Relaxed structures: HfTi2Si3C6

In HfTi2Si3C6, every Ti atom was replaced by V or Zr. Each began in the structure of HfTi2Si3C6, and the atoms and the lattice relaxed within its symmetry.

HfZr2Si3C6 (P31m), held on the lattice of HfTi2Si3C6, relaxed in PBE (VASP):
{"group": "P31m", "cell": {"a": 5.695, "c": 5.232}, "sites": [["C", "1a", 0, 0, 0.0905], ["C", "2b", "1/3", "2/3", 0.0859], ["C", "3c", 0, 0.3313, 0.6535], ["Hf", "1a", 0, 0, 0.507], ["Si", "3c", 0, 0.333, 0.0009], ["Zr", "2b", "1/3", "2/3", 0.5088]]}
